Relaxed structures: Pb2HfSnO6

Hydrostatic pressure was applied to Pb2HfSnO6. The atoms and the lattice relaxed at each pressure.

Pb2HfSnO6 (I4mm), unstable to distortion according to a learned potential, relaxed in AM05 (SIESTA):
{"group": "I4mm", "cell": {"a": 5.825, "c": 8.305}, "sites": [["Hf", "2a", 0, 0, 0.2786], ["O", "2a", 0, 0, 0.0379], ["O", "2a", 0, 0, 0.5355], ["O", "8c", 0.2492, 0.2492, 0.3034], ["Pb", "4b", 0, 0.5, 0.4993], ["Sn", "2a", 0, 0, 0.7799]]}

Pb2HfSnO6 (I4mm), at 2 GPa, relaxed in PBEsol (GPAW):
{"group": "I4mm", "cell": {"a": 5.775, "c": 8.231}, "sites": [["Hf", "2a", 0, 0, 0.2783], ["O", "2a", 0, 0, 0.0357], ["O", "2a", 0, 0, 0.5378], ["O", "8c", 0.2488, 0.2488, 0.8052], ["Pb", "4b", 0, 0.5, 0.4956], ["Sn", "2a", 0, 0, 0.7802]]}

Pb2HfSnO6 (I4mm), at 2 GPa, relaxed in AM05 (SIESTA):
{"group": "I4mm", "cell": {"a": 5.8, "c": 8.263}, "sites": [["Hf", "2a", 0, 0, 0.2787], ["O", "2a", 0, 0, 0.0372], ["O", "2a", 0, 0, 0.5352], ["O", "8c", 0.2493, 0.2493, 0.3026], ["Pb", "4b", 0, 0.5, 0.0013], ["Sn", "2a", 0, 0, 0.78]]}

Pb2HfSnO6 (I4mm), at 4 GPa, relaxed in PBEsol (GPAW):
{"group": "I4mm", "cell": {"a": 5.752, "c": 8.197}, "sites": [["Hf", "2a", 0, 0, 0.2781], ["O", "2a", 0, 0, 0.0351], ["O", "2a", 0, 0, 0.5374], ["O", "8c", 0.2488, 0.2488, 0.8048], ["Pb", "4b", 0, 0.5, 0.4972], ["Sn", "2a", 0, 0, 0.78]]}

Pb2HfSnO6 (I4mm), at 4 GPa, relaxed in AM05 (SIESTA):
{"group": "I4mm", "cell": {"a": 5.777, "c": 8.222}, "sites": [["Hf", "2a", 0, 0, 0.2788], ["O", "2a", 0, 0, 0.0366], ["O", "2a", 0, 0, 0.5348], ["O", "8c", 0.2494, 0.2494, 0.3017], ["Pb", "4b", 0, 0.5, 0.0034], ["Sn", "2a", 0, 0, 0.78]]}

Pb2HfSnO6 (I4mm), at 6 GPa, relaxed in PBEsol (GPAW):
{"group": "I4mm", "cell": {"a": 5.73, "c": 8.166}, "sites": [["Hf", "2a", 0, 0, 0.2779], ["O", "2a", 0, 0, 0.0346], ["O", "2a", 0, 0, 0.537], ["O", "8c", 0.2487, 0.2487, 0.8044], ["Pb", "4b", 0, 0.5, 0.4986], ["Sn", "2a", 0, 0, 0.7797]]}

Pb2HfSnO6 (I4mm), at 6 GPa, relaxed in AM05 (SIESTA):
{"group": "I4mm", "cell": {"a": 5.754, "c": 8.188}, "sites": [["Hf", "2a", 0, 0, 0.2787], ["O", "2a", 0, 0, 0.0361], ["O", "2a", 0, 0, 0.5346], ["O", "8c", 0.2494, 0.2494, 0.3011], ["Pb", "4b", 0, 0.5, 0.0051], ["Sn", "2a", 0, 0, 0.7799]]}
